Relaxed structures: LiCuClBr

Films of LiCuClBr with (11-20) faces were cut to different thicknesses. Each has the bulk's composition, and bare surfaces. Indices refer to the conventional cell of the ordered crystal (P3m1). The in-plane lattice was held at the bulk's, and all atoms relaxed.

The (11-20) surface of LiCuClBr (P3m1), 11.6 Å film, relaxed in PBEsol:
24
Lattice="6.4154 0 0 0 6.7069 0 0 0 22.6897" pbc="T T F"
Br 6.223 5.673 6.172
Cl 3.231 3.307 6.448
Li 0.965 3.598 6.605
Cu 4.173 5.182 7.282
Li 0.824 6.643 8.2
Br 6.313 2.248 8.353
Cl 3.176 0.095 8.454
Cu 3.942 2.924 8.519
Cu 3.964 5.239 9.874
Br 6.363 5.549 10.27
Li 0.89 3.267 10.382
Cl 3.241 3.224 10.6
Cl 3.241 6.578 12.089
Li 0.89 6.621 12.308
Br 6.363 2.195 12.42
Cu 3.964 1.886 12.815
Cl 3.176 3.448 14.236
Cu 3.942 6.277 14.171
Br 6.313 5.601 14.337
Li 0.824 3.29 14.49
Cu 4.173 1.829 15.408
Li 0.965 0.244 16.084
Cl 3.231 6.66 16.241
Br 6.223 2.32 16.518

The (11-20) surface of LiCuClBr (P3m1), 15.5 Å film, relaxed in PBEsol:
32
Lattice="6.4154 0 0 0 6.7069 0 0 0 26.5656" pbc="T T F"
Br 6.162 5.731 6.183
Cl 3.179 3.415 6.515
Li 0.906 3.657 6.601
Cu 4.145 5.28 7.371
Li 0.808 6.679 8.195
Br 6.27 2.272 8.323
Cl 3.141 0.175 8.546
Cu 3.936 3.014 8.565
Cu 3.951 5.339 9.987
Br 6.376 5.54 10.245
Li 0.889 3.26 10.334
Cl 3.234 3.268 10.653
Cl 3.337 6.527 12.213
Br 6.414 2.129 12.33
Li 0.991 6.581 12.256
Cu 3.998 1.968 12.537
Cu 3.998 5.321 14.029
Br 6.414 5.483 14.235
Li 0.991 3.227 14.31
Cl 3.337 3.173 14.352
Cl 3.234 6.621 15.913
Li 0.889 6.613 16.232
Br 6.376 2.187 16.321
Cu 3.951 1.985 16.579
Cl 3.141 3.528 18.02
Cu 3.936 6.368 18
Br 6.27 5.625 18.242
Li 0.808 3.325 18.37
Cu 4.145 1.927 19.195
Li 0.906 0.303 19.964
Cl 3.179 0.061 20.051
Br 6.162 2.377 20.382
